Relaxed structures: VNiSi

A uniaxial stress strained VNiSi along [001]. Positive strain is tensile. The atoms and the rest of the lattice relaxed, so that the only stress is the imposed one.

VNiSi (Pnma), -2.4% uniaxial strain along [001], relaxed in r2SCAN (VASP):
{"group": "Pnma", "cell": {"a": 5.979, "b": 3.544, "c": 6.722}, "sites": [["Ni", "4c", 0.1456, 0.25, 0.4408], ["Si", "4c", 0.2289, 0.75, 0.6283], ["V", "4c", 0.0244, 0.25, 0.832]]}

VNiSi (Pnma), -2.4% uniaxial strain along [001], relaxed in PBEsol (VASP):
{"group": "Pnma", "cell": {"a": 5.93, "b": 3.556, "c": 6.7}, "sites": [["Ni", "4c", 0.1463, 0.25, 0.441], ["Si", "4c", 0.2311, 0.75, 0.627], ["V", "4c", 0.0242, 0.25, 0.8292]]}

VNiSi (Pnma), -1.2% uniaxial strain along [001], relaxed in r2SCAN (VASP):
{"group": "Pnma", "cell": {"a": 5.976, "b": 3.518, "c": 6.805}, "sites": [["Ni", "4c", 0.1458, 0.25, 0.4401], ["Si", "4c", 0.2282, 0.75, 0.6299], ["V", "4c", 0.0255, 0.25, 0.8345]]}

VNiSi (Pnma), -1.2% uniaxial strain along [001], relaxed in PBEsol (VASP):
{"group": "Pnma", "cell": {"a": 5.926, "b": 3.53, "c": 6.783}, "sites": [["Ni", "4c", 0.1465, 0.25, 0.4404], ["Si", "4c", 0.2306, 0.75, 0.6285], ["V", "4c", 0.0255, 0.25, 0.8314]]}

VNiSi (Pnma), +1.2% uniaxial strain along [001], relaxed in r2SCAN (VASP):
{"group": "Pnma", "cell": {"a": 5.98, "b": 3.46, "c": 6.97}, "sites": [["Ni", "4c", 0.1461, 0.25, 0.4385], ["Si", "4c", 0.2264, 0.75, 0.6329], ["V", "4c", 0.0272, 0.25, 0.8397]]}

VNiSi (Pnma), +1.2% uniaxial strain along [001], relaxed in PBEsol (VASP):
{"group": "Pnma", "cell": {"a": 5.931, "b": 3.47, "c": 6.947}, "sites": [["Ni", "4c", 0.1468, 0.25, 0.4388], ["Si", "4c", 0.2285, 0.75, 0.6319], ["V", "4c", 0.0274, 0.25, 0.8372]]}

VNiSi (Pnma), +2.4% uniaxial strain along [001], relaxed in r2SCAN (VASP):
{"group": "Pnma", "cell": {"a": 5.985, "b": 3.43, "c": 7.053}, "sites": [["Ni", "4c", 0.1464, 0.25, 0.4374], ["Si", "4c", 0.2253, 0.75, 0.6341], ["V", "4c", 0.0277, 0.25, 0.8422]]}

VNiSi (Pnma), +2.4% uniaxial strain along [001], relaxed in PBEsol (VASP):
{"group": "Pnma", "cell": {"a": 5.939, "b": 3.439, "c": 7.03}, "sites": [["Ni", "4c", 0.147, 0.25, 0.4377], ["Si", "4c", 0.2272, 0.75, 0.6333], ["V", "4c", 0.0279, 0.25, 0.8401]]}

VNiSi (Pnma), +2.4% uniaxial strain along [001], other dimensions held, relaxed in r2SCAN (VASP):
{"group": "Pnma", "cell": {"a": 5.976, "b": 3.49, "c": 7.053}, "sites": [["Ni", "4c", 0.147, 0.25, 0.4382], ["Si", "4c", 0.2264, 0.75, 0.6327], ["V", "4c", 0.0276, 0.25, 0.8397]]}

VNiSi (Pnma), +2.4% uniaxial strain along [001], other dimensions held, relaxed in PBEsol (VASP):
{"group": "Pnma", "cell": {"a": 5.927, "b": 3.501, "c": 7.03}, "sites": [["Ni", "4c", 0.1478, 0.25, 0.4385], ["Si", "4c", 0.2286, 0.75, 0.6316], ["V", "4c", 0.0278, 0.25, 0.8371]]}
